Relaxed structures: SrAg7Zn5

One point defect at a time was put into SrAg7Zn5: Ag vacancy (next to 7 Ag, 1 Sr and 6 Zn); Ag interstitial. The perfect cell has 26 atoms. Its lattice was held, and the atoms relaxed.

A neutral Ag vacancy (next to 7 Ag, 1 Sr and 6 Zn) in SrAg7Zn5 (C2), 26-atom cell, relaxed in r2SCAN:
25
Lattice="-2.5776 4.6686 4.6959 -2.5776 4.6686 -4.6959 -7.7966 -4.7039 -4.6959" pbc="T T T"
Ag -10.349 2.636 -4.763
Ag -7.812 -1.422 -4.724
Ag -7.766 1.383 -4.71
Ag -5.178 2.621 -4.724
Sr -2.578 4.669 -4.691
Ag -10.329 4.65 -2.604
Ag -5.2 4.652 -2.604
Zn -9.085 -2.349 -2.401
Zn -6.485 -2.319 -2.403
Zn -9.064 2.286 -2.375
Zn -6.475 2.278 -2.376
Zn -3.889 2.284 -2.403
Zn -7.774 -0.027 -2.26
Zn -2.601 -0.008 -2.26
Ag -2.578 4.669 -1.394
Ag -7.765 4.651 -1.251
Sr -5.187 -0.018 -0.068
Ag -2.603 1.998 -0.067
Ag -7.774 2.013 -0.028
Ag -5.186 3.25 -0.014
Ag -5.14 6.055 -0.028
Ag -2.578 4.669 1.43
Zn -3.888 2.347 2.321
Zn -6.477 2.356 2.32
Zn -3.867 6.982 2.295

A neutral Ag vacancy (next to 7 Ag, 1 Sr and 6 Zn) in SrAg7Zn5 (C2), 26-atom cell, relaxed in PBEsol:
25
Lattice="-2.5569 4.6216 4.6444 -2.5569 4.6216 -4.6444 -7.7316 -4.6551 -4.6444" pbc="T T T"
Ag -7.745 -1.405 -4.673
Ag -7.704 1.371 -4.662
Ag -10.263 2.619 -4.715
Ag -5.138 2.617 -4.681
Sr -2.557 4.622 -4.636
Ag -10.242 4.602 -2.575
Ag -5.161 4.607 -2.575
Zn -9.011 -2.33 -2.378
Zn -6.434 -2.305 -2.384
Zn -8.991 2.268 -2.352
Zn -6.423 2.262 -2.357
Zn -3.855 2.272 -2.384
Zn -7.715 -0.027 -2.219
Zn -2.574 -0.006 -2.219
Ag -2.557 4.622 -1.375
Ag -7.701 4.605 -1.203
Sr -5.144 -0.017 -0.051
Ag -2.583 1.969 -0.071
Ag -7.708 1.971 -0.037
Ag -5.142 3.217 -0.018
Ag -5.1 5.993 -0.029
Ag -2.557 4.622 1.404
Zn -6.422 2.326 2.287
Zn -3.855 2.32 2.292
Zn -3.834 6.918 2.266

A neutral Ag interstitial in SrAg7Zn5 (C2), 26-atom cell, relaxed in r2SCAN:
27
Lattice="-2.5776 4.6686 4.6959 -2.5776 4.6686 -4.6959 -7.7966 -4.7039 -4.6959" pbc="T T T"
Ag -8.042 1.468 -5.462
Ag -7.922 -1.403 -4.885
Ag -5.357 2.526 -4.556
Sr -7.716 4.617 -4.595
Ag -10.44 2.211 -4.525
Sr -2.799 4.63 -4.42
Zn -7.272 0.555 -3.375
Ag -4.81 -0.016 -3.173
Ag -10.396 4.518 -2.913
Zn -6.719 -1.956 -2.565
Ag -5.238 4.665 -2.412
Zn -9.049 2.2 -2.257
Zn -1.331 2.211 -2.257
Zn -3.889 2.294 -2.211
Zn -3.918 6.947 -2.173
Zn -6.446 7.005 -2.163
Zn -6.439 2.434 -2.065
Zn -2.484 -0.047 -1.956
Ag -2.601 4.516 -1.255
Ag -7.947 4.694 -1.314
Ag -8.009 -0.133 -1.135
Ag -2.609 1.94 0.129
Ag -7.815 2.233 0.123
Ag -5.076 3.271 0.139
Ag -5.285 6.052 0.15
Ag -2.509 4.536 1.638
Zn -6.348 2.333 2.285

A neutral Ag interstitial in SrAg7Zn5 (C2), 26-atom cell, relaxed in PBEsol:
27
Lattice="-2.5569 4.6216 4.6444 -2.5569 4.6216 -4.6444 -7.7316 -4.6551 -4.6444" pbc="T T T"
Ag -7.985 1.453 -5.338
Ag -7.878 -1.4 -4.814
Sr -7.683 4.58 -4.555
Ag -10.377 2.218 -4.489
Ag -5.32 2.512 -4.503
Sr -2.77 4.584 -4.354
Zn -7.09 0.511 -3.34
Ag -4.679 -0.037 -3.153
Ag -10.327 4.494 -2.862
Zn -6.641 -1.954 -2.512
Ag -5.2 4.622 -2.402
Zn -8.97 2.181 -2.271
Zn -1.326 2.195 -2.241
Zn -3.865 2.278 -2.196
Zn -3.886 6.888 -2.178
Zn -6.404 6.926 -2.146
Zn -6.401 2.429 -2.039
Zn -2.445 -0.06 -1.87
Ag -7.895 4.647 -1.285
Ag -7.977 -0.113 -1.154
Ag -2.588 4.48 -1.237
Ag -2.599 1.908 0.115
Ag -7.768 2.213 0.111
Ag -5.028 3.244 0.141
Ag -5.238 6 0.129
Ag -2.509 4.499 1.606
Zn -6.315 2.268 2.263
